Relaxed structures: CsClF6

In CsClF6, every F atom was replaced by Br or I. Each began in the structure of CsClF6, and the atoms and the lattice relaxed within its symmetry.

CsClF6 (R-3), relaxed in MS1 (VASP):
{"group": "R-3", "cell": {"a": 7.908, "c": 8.005}, "sites": [["Cl", "3b", 0, 0, 0.5], ["Cs", "3a", 0, 0, 0], ["F", "18f", 0.058, 0.2079, 0.6317]]}

CsClI6 (R-3m), unstable to distortion according to a learned potential, relaxed in r2SCAN (our DFT code):
{"group": "R-3m", "cell": {"a": 11.986, "c": 9.263}, "sites": [["Cl", "3b", 0, 0, 0.5], ["Cs", "3a", 0, 0, 0], ["I", "18h", 0.0812, 0.5406, 0.3828]]}

CsClI6 (R-3m), unstable to distortion according to a learned potential, relaxed in LDA (SIESTA):
{"group": "R-3m", "cell": {"a": 11.176, "c": 9.213}, "sites": [["Cl", "3b", 0, 0, 0.5], ["Cs", "3a", 0, 0, 0], ["I", "18h", 0.0841, 0.5421, 0.378]]}
